Pb5SnTe6 (P-3m1)

This crystal was derived from Pb5SnSe6 (P-3m1; itself made from PbSe by substitution) by replacing Se by Te.

We optimised the atoms and lattice with plane-wave HSE06 in our DFT code, keeping the symmetry. For comparison we relaxed it with r2SCAN (our DFT code).

Computing times, on virtual CPUs of a shared AMD EPYC server
Method | k-points | One run
HSE06 (our DFT code) | 7×7×1 | 50 s on 4 CPUs
HSE06 (VASP) | 4×4×1 | not given
r2SCAN (our DFT code) | 7×7×1 | 39 s on 1 CPU
r2SCAN+rVV10 (VASP) | 7×7×1 | not given
DD-r2SCANH (VASP) | 4×4×1 | not given
One run is the wall time to compute the 12-atom cell from scratch, at fixed geometry with those k-points, plus any analysis of its bands, orbitals and charges, which differs between methods. One run of DD-r2SCANH (VASP) leaves out the run for its permittivity. Semilocal runs correct the energies, forces and stresses of HSE06 (VASP) for a coarse k-mesh, and a single run's time leaves them out.

Spin-orbit coupling is left out of the properties listed below, though the crystal holds Pb and Te. For the thermal conductivity, force constants were fitted to randomly displaced supercells, with k-meshes of their own, for the phonons' Boltzmann equation with three-phonon, four-phonon and isotope scattering. The crystal is perfect, ordered and at its 0 K volume, and conduction and scattering by electrons are left out. With r2SCAN or PBEsol, half of about 90 measured crystals came within a fifth and nine in ten within a factor of 2, not counting the softest and most anharmonic, for which no value is given. Heat that tunnels between modes is added, by Wigner's formula. A random alloy can conduct several times less than an ordered one, and tens of times less if its masses differ widely.

{"space_group": "P-3m1 (No. 164)", "abc_angstrom": [4.589, 4.589, 22.514], "angles": [90, 90, 120], "sites": [["Te", "2c", 0, 0, 0.2521], ["Te", "2d", 0.6667, 0.3333, 0.084], ["Te", "2d", 0.3333, 0.6667, 0.4207], ["Sn", "1b", 0, 0, 0.5], ["Pb", "2d", 0.6667, 0.3333, 0.3361], ["Pb", "2d", 0.3333, 0.6667, 0.168], ["Pb", "1a", 0, 0, 0]]}

Property | HSE06 | r2SCAN
Band gap (eV) | 0.99 | 0.89
Formation energy (eV/atom) | −0.435 | −0.468
Volume per atom (Å³) | 34.21 | 34.48
Mean lattice thermal conductivity at 300 K (W/(m K)) | n/a | 0.81

In HSE06 the gap is direct; the valence edge is mainly Te p and Pb s; the conduction edge is mainly Pb p and Te s. PBEsol in our DFT code disagrees on the mean lattice thermal conductivity at 300 K, giving 1.71 W/(m K). The tight-binding model GFN1-xTB disagrees on the volume per atom, giving 29.30 Å³.

The measured band gap is 0.113 eV at 0 K (Tauber et al., 1967; on samples of about this composition whose sites are disordered), while HSE06 gives 0.99 eV.

The polar vibrations of monochalcogenides of Ge, Sn or Pb are sensitive to the pseudopotential, the basis and, with a narrow gap or none, the k-mesh. Under one functional, two programs can differ on them by tens of cm⁻¹, and even on whether the cell is stable, so a difference between methods needn't come from the functional. At 0 K, PBEsol in our DFT code finds no imaginary vibration at the zone centre, though r2SCAN finds a vibration that is very soft or unstable.